Relaxed structures: CaPtP

Films of CaPtP were cut with (001) or (110) faces. Each has the bulk's composition, and bare surfaces. Indices refer to the conventional cell of the ordered crystal (P213). The in-plane lattice was held at the bulk's, and all atoms relaxed.

CaPtP (P213), relaxed in PBEsol:
{"group": "P2_13", "cell": {"a": 6.186}, "sites": [["Ca", "4a", 0.0924, 0.0924, 0.0924], ["P", "4a", 0.1879, 0.3121, 0.6879], ["Pt", "4a", 0.0818, 0.5818, 0.9182]]}

CaPtP (P213), relaxed in r2SCAN+SOC:
{"group": "P2_13", "cell": {"a": 6.222}, "sites": [["Ca", "4a", 0.0932, 0.0932, 0.0932], ["P", "4a", 0.1863, 0.3137, 0.6863], ["Pt", "4a", 0.0827, 0.5827, 0.9173]]}

The (001) surface of CaPtP (P213), 9.3 Å film, relaxed in r2SCAN:
18
Lattice="6.2262 0 0 0 6.2262 0 0 0 21.5089" pbc="T T F"
P 1.958 5.016 6.418
Ca 0.542 2.588 7.069
Pt 3.499 3.714 7.423
Pt 0.562 5.724 8.105
Ca 3.687 0.61 8.174
P 5.188 4.238 8.799
P 1.14 1.145 9.572
Ca 2.517 3.688 10.17
Pt 5.727 2.591 10.292
Pt 2.614 0.522 11.217
Ca 5.63 5.651 11.339
P 4.253 1.968 11.937
P 2.074 5.102 12.71
Ca 0.573 2.503 13.335
Pt 3.675 3.615 13.404
Pt 0.386 5.625 14.086
Ca 3.655 0.525 14.44
P 5.071 4.324 15.091

The (001) surface of CaPtP (P213), 9.3 Å film, relaxed in PBEsol:
18
Lattice="6.1858 0 0 0 6.1858 0 0 0 21.5089" pbc="T T F"
P 1.949 4.969 6.424
Ca 0.527 2.569 7.109
Pt 3.464 3.67 7.453
Pt 0.573 5.684 8.109
Ca 3.664 0.599 8.2
P 5.148 4.228 8.815
P 1.141 1.145 9.572
Ca 2.504 3.661 10.181
Pt 5.687 2.575 10.288
Pt 2.594 0.518 11.221
Ca 5.597 5.618 11.328
P 4.234 1.948 11.937
P 2.055 5.05 12.694
Ca 0.572 2.494 13.309
Pt 3.666 3.595 13.4
Pt 0.371 5.609 14.056
Ca 3.62 0.524 14.4
P 5.042 4.309 15.084

The (001) surface of CaPtP (P213), 9.3 Å film, relaxed in r2SCAN+SOC:
18
Lattice="6.2216 0 0 0 6.2216 0 0 0 21.5089" pbc="T T F"
P 1.966 5.012 6.43
Ca 0.543 2.579 7.071
Pt 3.5 3.699 7.421
Pt 0.562 5.715 8.106
Ca 3.686 0.609 8.18
P 5.18 4.234 8.797
P 1.134 1.138 9.577
Ca 2.51 3.688 10.168
Pt 5.72 2.589 10.287
Pt 2.609 0.522 11.222
Ca 5.62 5.645 11.341
P 4.245 1.973 11.932
P 2.07 5.098 12.712
Ca 0.575 2.502 13.329
Pt 3.673 3.618 13.403
Pt 0.389 5.634 14.088
Ca 3.654 0.532 14.438
P 5.077 4.32 15.079

The (110) surface of CaPtP (P213), 8.7 Å film, relaxed in r2SCAN:
24
Lattice="6.2262 0 0 0 8.8052 0 0 0 21.1778" pbc="T T F"
Ca 2.384 6.988 6.652
P 1.477 4.411 7.056
Ca 3.884 3.007 7.384
P 1.972 0.801 7.501
Pt 5.876 5.524 7.884
Pt 0.595 2.567 8.199
Pt 3.701 0.023 8.864
P 4.115 6.57 8.857
Pt 2.335 5.122 9.238
Ca 0.438 8.018 9.454
P 5.157 1.706 9.63
Ca 2.308 2.137 10.599
Ca 5.421 4.467 10.579
P 2.044 4.898 11.548
Ca 3.551 7.391 11.724
Pt 5.448 1.482 11.939
P 1.002 0.034 12.321
Pt 0.588 6.581 12.314
Pt 3.708 4.037 12.979
Pt 2.763 1.08 13.293
P 5.085 5.803 13.677
Ca 0.771 3.597 13.794
P 4.59 2.193 14.121
Ca 5.498 8.421 14.526

The (110) surface of CaPtP (P213), 8.7 Å film, relaxed in PBEsol:
24
Lattice="6.1858 0 0 0 8.748 0 0 0 21.1778" pbc="T T F"
Ca 2.351 6.972 6.689
P 1.482 4.397 7.024
Ca 3.864 3.003 7.428
P 1.949 0.813 7.548
Pt 5.844 5.464 7.911
Pt 0.608 2.597 8.23
Pt 3.686 0.028 8.88
P 4.082 6.517 8.858
Pt 2.294 5.085 9.227
Ca 0.43 7.958 9.479
P 5.134 1.705 9.642
Ca 2.298 2.122 10.596
Ca 5.391 4.439 10.581
P 2.041 4.856 11.536
Ca 3.523 7.351 11.699
Pt 5.387 1.476 11.951
P 0.989 0.044 12.32
Pt 0.593 6.533 12.298
Pt 3.701 3.964 12.948
Pt 2.751 1.097 13.266
P 5.042 5.748 13.63
Ca 0.771 3.558 13.749
P 4.575 2.164 14.154
Ca 5.444 8.337 14.489

The (110) surface of CaPtP (P213), 8.7 Å film, relaxed in r2SCAN+SOC:
24
Lattice="6.2216 0 0 0 8.7987 0 0 0 21.1778" pbc="T T F"
Ca 2.347 6.987 6.654
P 1.478 4.392 7.045
Ca 3.888 3 7.386
P 1.97 0.802 7.512
Pt 5.892 5.516 7.89
Pt 0.59 2.565 8.208
P 4.116 6.56 8.83
Pt 3.702 0.02 8.862
Pt 2.334 5.119 9.227
Ca 0.44 8.005 9.468
P 5.156 1.695 9.642
Ca 2.304 2.136 10.598
Ca 5.415 4.463 10.58
P 2.046 4.904 11.536
Ca 3.551 7.392 11.71
Pt 5.445 1.48 11.95
P 1.005 0.039 12.348
Pt 0.592 6.579 12.316
Pt 3.701 4.034 12.97
Pt 2.782 1.083 13.287
P 5.081 5.797 13.666
Ca 0.778 3.599 13.791
P 4.589 2.207 14.133
Ca 5.458 8.411 14.524
